Relaxed structures: Mg3WO6

In Mg3WO6, one W atom in 4 (site 1 of 2) was replaced by Mo or Ta. All runs used one cell of 40 atoms, in which the atoms and the lattice relaxed.

Mg3WO6 (R-3), relaxed in PBEsol:
{"group": "R-3", "cell": {"a": 8.627, "c": 10.156}, "sites": [["Mg", "18f", 0.0427, 0.2701, 0.207], ["O", "18f", 0.0212, 0.1866, 0.8861], ["O", "18f", 0.0245, 0.1977, 0.3971], ["W", "3a", 0, 0, 0], ["W", "3b", 0, 0, 0.5]]}

Mg3WO6 (R-3), relaxed in r2SCAN+D3(BJ)-ATM:
{"group": "R-3", "cell": {"a": 8.6, "c": 10.123}, "sites": [["Mg", "18f", 0.0424, 0.2699, 0.2072], ["O", "18f", 0.0212, 0.1865, 0.8857], ["O", "18f", 0.0242, 0.1979, 0.3972], ["W", "3a", 0, 0, 0], ["W", "3b", 0, 0, 0.5]]}

Mo substituting for W (site 1 of 2) in Mg3WO6 (R-3), 1 in 4, relaxed in r2SCAN:
{"group": "R-3", "cell": {"a": 8.62, "c": 20.266}, "sites": [["Mg", "18f", 0.042, 0.2693, 0.8967], ["Mg", "18f", 0.0425, 0.2699, 0.3963], ["Mo", "3a", 0, 0, 0], ["O", "18f", 0.0212, 0.1862, 0.0569], ["O", "18f", 0.0215, 0.1864, 0.5571], ["O", "18f", 0.0245, 0.1977, 0.3013], ["O", "18f", 0.0246, 0.1978, 0.8015], ["W", "3b", 0, 0, 0.5], ["W", "6c", 0, 0, 0.2497]]}

Mo substituting for W (site 1 of 2) in Mg3WO6 (R-3), 1 in 4, relaxed in PBEsol:
{"group": "R-3", "cell": {"a": 8.627, "c": 20.265}, "sites": [["Mg", "18f", 0.0424, 0.2696, 0.8971], ["Mg", "18f", 0.0429, 0.2703, 0.3966], ["Mo", "3a", 0, 0, 0], ["O", "18f", 0.0213, 0.1865, 0.0567], ["O", "18f", 0.0216, 0.1868, 0.557], ["O", "18f", 0.0242, 0.1976, 0.3014], ["O", "18f", 0.0244, 0.1977, 0.8016], ["W", "3b", 0, 0, 0.5], ["W", "6c", 0, 0, 0.2497]]}

Mo substituting for W (site 1 of 2) in Mg3WO6 (R-3), 1 in 4, relaxed in r2SCAN+D3(BJ)-ATM:
{"group": "R-3", "cell": {"a": 8.601, "c": 20.204}, "sites": [["Mg", "18f", 0.0421, 0.2694, 0.8969], ["Mg", "18f", 0.0426, 0.27, 0.3964], ["Mo", "3a", 0, 0, 0], ["O", "18f", 0.0213, 0.1865, 0.057], ["O", "18f", 0.0216, 0.1867, 0.5573], ["O", "18f", 0.024, 0.1978, 0.3014], ["O", "18f", 0.0241, 0.1979, 0.8016], ["W", "3b", 0, 0, 0.5], ["W", "6c", 0, 0, 0.2497]]}

Ta substituting for W (site 1 of 2) in Mg3WO6 (R-3), 1 in 4, spin-polarized, relaxed in r2SCAN:
{"group": "R-3", "cell": {"a": 8.632, "c": 20.479}, "sites": [["Mg", "18f", 0.0387, 0.2633, 0.8961], ["Mg", "18f", 0.04, 0.2683, 0.3963], ["O", "18f", 0.0155, 0.1839, 0.5564], ["O", "18f", 0.0234, 0.1904, 0.0597], ["O", "18f", 0.0266, 0.1969, 0.8011], ["O", "18f", 0.0269, 0.1978, 0.3015], ["Ta", "3a", 0, 0, 0], ["W", "3b", 0, 0, 0.5], ["W", "6c", 0, 0, 0.2506]]}

Ta substituting for W (site 1 of 2) in Mg3WO6 (R-3), 1 in 4, spin-polarized, relaxed in PBEsol:
{"group": "R-3", "cell": {"a": 8.638, "c": 20.481}, "sites": [["Mg", "18f", 0.0393, 0.264, 0.8963], ["Mg", "18f", 0.0407, 0.2689, 0.3965], ["O", "18f", 0.0158, 0.1844, 0.5563], ["O", "18f", 0.0235, 0.1907, 0.0596], ["O", "18f", 0.0264, 0.1969, 0.8012], ["O", "18f", 0.0266, 0.1977, 0.3016], ["Ta", "3a", 0, 0, 0], ["W", "3b", 0, 0, 0.5], ["W", "6c", 0, 0, 0.2505]]}

Ta substituting for W (site 1 of 2) in Mg3WO6 (R-3), 1 in 4, spin-polarized, relaxed in r2SCAN+D3(BJ)-ATM:
{"group": "R-3", "cell": {"a": 8.612, "c": 20.412}, "sites": [["Mg", "18f", 0.0388, 0.2636, 0.8963], ["Mg", "18f", 0.0402, 0.2685, 0.3964], ["O", "18f", 0.0157, 0.1842, 0.5565], ["O", "18f", 0.0233, 0.1906, 0.0598], ["O", "18f", 0.0259, 0.197, 0.8013], ["O", "18f", 0.0263, 0.1979, 0.3016], ["Ta", "3a", 0, 0, 0], ["W", "3b", 0, 0, 0.5], ["W", "6c", 0, 0, 0.2505]]}
